Relaxed structures: Na2S

The outermost plane of Na on both faces of a (111) film of Na2S was replaced by Li, K or Ag. The film has 9 atoms in its cell. They relaxed, at the in-plane lattice that an earlier step gave it.

A (111) film of Na2S, about 11 Å thick, relaxed in PBEsol (VASP):
9
Lattice="4.6086 0 0 -2.3043 3.9912 0 0 0 22.4074" pbc="T T F"
Na 0 0 6.594
S 2.304 1.33 7.424
Na 0 2.661 8.398
Na 2.304 1.33 10.256
S 0 2.661 11.204
Na 0 0 12.151
Na 0 2.661 14.009
S 0 0 14.984
Na 2.304 1.33 15.813

A (111) film of Na2S, about 11 Å thick, with Li for the outermost Na, relaxed in PBEsol (VASP):
9
Lattice="4.6086 0 0 -2.3043 3.9912 0 0 0 22.2622" pbc="T T F"
Li 0 0 6.83
S 2.304 1.33 7.361
Na 0 2.661 8.317
Na 2.304 1.33 10.192
S 0 2.661 11.131
Na 0 0 12.07
Na 0 2.661 13.945
S 0 0 14.901
Li 2.304 1.33 15.433

A (111) film of Na2S, about 11 Å thick, with K for the outermost Na, relaxed in PBEsol (VASP):
9
Lattice="4.6086 0 0 -2.3043 3.9912 0 0 0 22.2622" pbc="T T F"
K 0 0 6.028
S 2.304 1.33 7.352
Na 0 2.661 8.325
Na 2.304 1.33 10.183
S 0 2.661 11.131
Na 0 0 12.079
Na 0 2.661 13.938
S 0 0 14.91
K 2.304 1.33 16.234

A (111) film of Na2S, about 11 Å thick, with Ag for the outermost Na, relaxed in PBEsol (VASP):
9
Lattice="4.6086 0 0 -2.3043 3.9912 0 0 0 22.2622" pbc="T T F"
Ag 0 0 7.046
S 2.304 1.33 7.339
Na 0 2.661 8.333
Na 2.304 1.33 10.192
S 0 2.661 11.131
Na 0 0 12.07
Na 0 2.661 13.93
S 0 0 14.924
Ag 2.304 1.33 15.216
